Relaxed structures: Li2CuBi

In Li2CuBi at 8 GPa, every Li atom was replaced by Na, Ag or In. Each began in the structure of Li2CuBi, and the atoms and the lattice relaxed at 8 GPa within its symmetry.

Li2CuBi (Fm-3m), at 8 GPa, relaxed in PBEsol (GPAW):
{"group": "Fm-3m", "cell": {"a": 6.156}, "sites": [["Bi", "4a", 0, 0, 0], ["Cu", "4b", 0, 0, 0.5], ["Li", "8c", 0.25, 0.25, 0.25]]}

Na2CuBi (Fm-3m), at 8 GPa, relaxed in PBEsol (GPAW):
{"group": "Fm-3m", "cell": {"a": 6.737}, "sites": [["Bi", "4a", 0, 0, 0], ["Cu", "4b", 0, 0, 0.5], ["Na", "8c", 0.25, 0.25, 0.25]]}

Ag2CuBi (Fm-3m), at 8 GPa, relaxed in PBEsol (GPAW):
{"group": "Fm-3m", "cell": {"a": 6.539}, "sites": [["Ag", "8c", 0.25, 0.25, 0.25], ["Bi", "4a", 0, 0, 0], ["Cu", "4b", 0, 0, 0.5]]}

In2CuBi (Fm-3m), at 8 GPa, relaxed in PBEsol (GPAW):
{"group": "Fm-3m", "cell": {"a": 6.98}, "sites": [["Bi", "4a", 0, 0, 0], ["Cu", "4b", 0, 0, 0.5], ["In", "8c", 0.25, 0.25, 0.25]]}
